Relaxed structures: Pb4S3Se

Films of Pb4S3Se with (100) faces were cut to different thicknesses. Each has the bulk's composition, and bare surfaces. Indices refer to the conventional cell of the ordered crystal (Pmmn). On the cubic axes of the simpler crystal in which S and Se aren't told apart, (100) is of the type {110}. The in-plane lattice was held at the bulk's, and all atoms relaxed.

Pb4S3Se (Pmmn), relaxed in r2SCAN (VASP):
{"group": "Pmmn", "origin": 2, "cell": {"a": 4.259, "b": 6.029, "c": 17.052}, "sites": [["Pb", "2a", 0.25, 0.25, 0.1933], ["Pb", "2a", 0.25, 0.25, 0.4389], ["Pb", "2a", 0.25, 0.25, 0.6852], ["Pb", "2a", 0.25, 0.25, 0.9318], ["S", "2b", 0.25, 0.75, 0.1916], ["S", "2b", 0.25, 0.75, 0.4381], ["S", "2b", 0.25, 0.75, 0.6841], ["Se", "2b", 0.25, 0.75, 0.9365]]}

The (100) surface of Pb4S3Se (Pmmn), 4.2 Å film, relaxed in r2SCAN (VASP):
16
Lattice="6.0289 0 0 0 17.0501 0 0 0 15.1008" pbc="T T F"
Pb 3.014 1.154 6.506
Pb 3.014 5.383 6.529
Pb 3.014 9.567 6.537
Pb 3.014 13.748 6.524
Se 0 1.083 6.827
S 0 5.386 6.855
S 0 9.576 6.851
S 0 13.778 6.887
S 3.014 3.272 8.214
S 3.014 7.474 8.249
S 3.014 11.665 8.246
Se 3.014 15.967 8.274
Pb 0 3.302 8.577
Pb 0 7.483 8.564
Pb 0 11.667 8.572
Pb 0 15.896 8.595

The (100) surface of Pb4S3Se (Pmmn), 4.2 Å film, relaxed in PBEsol (GPAW):
16
Lattice="5.9468 0 0 0 16.8238 0 0 0 15.1008" pbc="T T F"
Pb 2.973 1.148 6.513
Pb 2.973 5.316 6.544
Pb 2.973 13.564 6.536
Pb 2.973 9.442 6.554
Se 0 1.059 6.824
S 0 5.313 6.831
S 0 9.447 6.828
S 0 13.594 6.869
S 2.973 3.23 8.232
S 2.973 7.377 8.273
S 2.973 11.511 8.27
Se 2.973 15.765 8.277
Pb 0 7.382 8.546
Pb 0 3.26 8.565
Pb 0 11.508 8.557
Pb 0 15.676 8.588

The (100) surface of Pb4S3Se (Pmmn), 6.3 Å film, relaxed in r2SCAN (VASP):
24
Lattice="6.0289 0 0 0 17.0501 0 0 0 17.2017" pbc="T T F"
Se 0 0.987 6.488
Pb 3.014 1.219 6.604
S 0 5.35 6.625
Pb 3.014 5.362 6.592
S 0 9.566 6.591
Pb 3.014 9.587 6.593
Pb 3.014 13.727 6.591
S 0 13.853 6.661
Pb 0 3.328 8.601
S 3.014 3.351 8.601
Pb 0 7.495 8.601
S 3.014 7.485 8.601
Pb 0 11.648 8.601
S 3.014 11.644 8.601
Pb 0 15.895 8.601
Se 3.014 15.935 8.601
S 0 13.853 10.541
Pb 3.014 1.219 10.598
S 0 5.35 10.577
Pb 3.014 5.362 10.61
S 0 9.566 10.611
Pb 3.014 9.587 10.609
Pb 3.014 13.727 10.611
Se 0 0.987 10.713

The (100) surface of Pb4S3Se (Pmmn), 6.3 Å film, relaxed in PBEsol (GPAW):
24
Lattice="5.9468 0 0 0 16.8238 0 0 0 17.2017" pbc="T T F"
Se 0 0.998 6.569
S 0 5.3 6.641
Pb 2.973 5.337 6.627
Pb 2.973 9.44 6.606
S 0 9.477 6.638
Pb 2.973 13.53 6.621
Pb 2.973 1.173 6.682
S 0 13.615 6.687
Pb 0 3.285 8.601
S 2.973 3.33 8.601
Pb 0 7.389 8.601
S 2.973 7.414 8.601
Pb 0 11.496 8.601
S 2.973 11.459 8.601
Pb 0 15.678 8.601
Se 2.973 15.689 8.601
Pb 2.973 1.173 10.52
S 0 13.615 10.514
Se 0 0.998 10.633
S 0 5.3 10.561
Pb 2.973 5.337 10.575
Pb 2.973 9.44 10.596
S 0 9.477 10.563
Pb 2.973 13.53 10.581

The (100) surface of Pb4S3Se (Pmmn), 8.4 Å film, relaxed in r2SCAN (VASP):
32
Lattice="6.0289 0 0 0 17.0501 0 0 0 19.3026" pbc="T T F"
Pb 3.014 1.165 6.378
Pb 3.014 5.366 6.436
Pb 3.014 9.578 6.431
Pb 3.014 13.757 6.393
Se 0 1.076 6.591
S 0 5.375 6.675
S 0 9.583 6.673
S 0 13.789 6.679
S 3.014 3.253 8.158
S 3.014 7.476 8.165
S 3.014 11.685 8.164
Se 3.014 15.978 8.163
Pb 0 3.273 8.419
Pb 0 7.481 8.421
Pb 0 11.689 8.423
Pb 0 15.907 8.426
Pb 3.014 1.143 10.877
Pb 3.014 5.361 10.88
Pb 3.014 9.569 10.882
Pb 3.014 13.777 10.883
Se 0 1.072 11.14
S 0 5.365 11.139
S 0 9.574 11.137
S 0 13.797 11.144
S 3.014 3.261 12.623
S 3.014 7.467 12.629
S 3.014 11.675 12.628
Se 3.014 15.975 12.712
Pb 0 3.293 12.909
Pb 0 7.472 12.872
Pb 0 11.684 12.867
Pb 0 15.885 12.924

The (100) surface of Pb4S3Se (Pmmn), 8.4 Å film, relaxed in PBEsol (GPAW):
32
Lattice="5.9468 0 0 0 16.8238 0 0 0 19.3026" pbc="T T F"
Pb 2.973 1.159 6.462
Pb 2.973 5.292 6.528
Pb 2.973 9.453 6.523
Pb 2.973 13.573 6.479
Se 0 1.053 6.645
S 0 5.298 6.724
S 0 9.456 6.722
S 0 13.608 6.727
Se 2.973 15.774 8.245
S 2.973 3.207 8.261
S 2.973 7.376 8.263
S 2.973 11.532 8.265
Pb 0 3.224 8.479
Pb 0 7.379 8.477
Pb 0 11.535 8.48
Pb 0 15.693 8.487
Pb 2.973 1.131 10.816
Pb 2.973 5.289 10.822
Pb 2.973 9.444 10.825
Pb 2.973 13.6 10.823
S 0 5.292 11.037
S 0 9.448 11.04
S 0 13.617 11.042
Se 0 1.05 11.058
S 2.973 3.216 12.576
S 2.973 7.368 12.58
S 2.973 11.526 12.579
Se 2.973 15.771 12.657
Pb 0 3.251 12.823
Pb 0 7.371 12.78
Pb 0 11.532 12.775
Pb 0 15.665 12.84

The (100) surface of Pb4S3Se (Pmmn), 10.5 Å film, relaxed in r2SCAN (VASP):
40
Lattice="6.0289 0 0 0 17.0501 0 0 0 21.4034" pbc="T T F"
Se 0 1.063 6.43
Pb 3.014 1.178 6.553
S 0 5.379 6.596
Pb 3.014 5.381 6.603
S 0 9.583 6.622
Pb 3.014 9.573 6.602
Pb 3.014 13.74 6.55
S 0 13.773 6.585
Pb 0 3.279 8.447
Pb 0 15.901 8.428
S 3.014 3.286 8.468
Pb 0 7.482 8.49
S 3.014 7.483 8.477
Pb 0 11.691 8.487
S 3.014 11.669 8.456
Se 3.014 15.959 8.455
Se 0 1.052 10.702
Pb 3.014 1.124 10.702
S 0 5.291 10.702
Pb 3.014 5.317 10.702
S 0 9.579 10.702
Pb 3.014 9.578 10.702
Pb 3.014 13.822 10.702
S 0 13.88 10.702
S 3.014 3.286 12.935
Pb 0 7.482 12.914
S 3.014 7.483 12.927
Pb 0 11.691 12.916
S 3.014 11.669 12.947
Se 3.014 15.959 12.948
Pb 0 3.279 12.957
Pb 0 15.901 12.976
S 0 5.379 14.808
Pb 3.014 5.381 14.801
S 0 9.583 14.781
Pb 3.014 9.573 14.801
S 0 13.773 14.818
Pb 3.014 1.178 14.851
Pb 3.014 13.74 14.853
Se 0 1.063 14.974

The (100) surface of Pb4S3Se (Pmmn), 10.5 Å film, relaxed in PBEsol (GPAW):
40
Lattice="5.9468 0 0 0 16.8238 0 0 0 21.4034" pbc="T T F"
Se 0 1.032 6.568
Pb 2.973 1.164 6.594
S 0 5.288 6.643
Pb 2.973 5.303 6.624
Pb 2.973 9.446 6.629
Pb 2.973 13.555 6.603
S 0 9.473 6.662
S 0 13.625 6.692
S 2.973 3.239 8.501
Pb 0 3.253 8.509
Pb 0 7.379 8.524
S 2.973 7.375 8.508
Pb 0 11.515 8.541
S 2.973 11.509 8.504
Pb 0 15.689 8.522
Se 2.973 15.753 8.506
Se 0 1.044 10.702
Pb 2.973 1.159 10.702
S 0 5.267 10.702
Pb 2.973 5.278 10.702
S 0 9.44 10.702
Pb 2.973 9.427 10.702
Pb 2.973 13.586 10.702
S 0 13.677 10.702
S 2.973 3.239 12.903
Pb 0 3.253 12.895
Pb 0 7.379 12.879
S 2.973 7.375 12.895
Pb 0 11.515 12.862
S 2.973 11.509 12.899
Pb 0 15.689 12.881
Se 2.973 15.753 12.897
S 0 9.473 14.742
S 0 13.625 14.711
Se 0 1.032 14.836
Pb 2.973 1.164 14.81
S 0 5.288 14.761
Pb 2.973 5.303 14.779
Pb 2.973 9.446 14.774
Pb 2.973 13.555 14.8
